Relaxed structures: LiF

Biaxial strain was applied to LiF in the (001) plane. Positive strain is tensile. The atoms and the rest of the lattice relaxed, so that the only stress is the imposed one.

LiF (Fm-3m), -0.5% biaxial strain in the (001) plane, relaxed in PBE (Quantum ESPRESSO):
{"group": "I4/mmm", "cell": {"a": 2.856, "c": 4.077}, "sites": [["F", "2b", 0, 0, 0.5], ["Li", "2a", 0, 0, 0]]}

LiF (Fm-3m), +0.5% biaxial strain in the (001) plane, relaxed in PBE (Quantum ESPRESSO):
{"group": "I4/mmm", "cell": {"a": 2.885, "c": 4.043}, "sites": [["F", "2b", 0, 0, 0.5], ["Li", "2a", 0, 0, 0]]}

LiF (Fm-3m), +1% biaxial strain in the (001) plane, relaxed in PBE (Quantum ESPRESSO):
{"group": "I4/mmm", "cell": {"a": 2.899, "c": 4.027}, "sites": [["F", "2b", 0, 0, 0.5], ["Li", "2a", 0, 0, 0]]}

LiF (Fm-3m), +1% biaxial strain in the (001) plane, other dimensions held, relaxed in PBE (Quantum ESPRESSO):
{"group": "I4/mmm", "cell": {"a": 2.899, "c": 4.059}, "sites": [["F", "2b", 0, 0, 0.5], ["Li", "2a", 0, 0, 0]]}
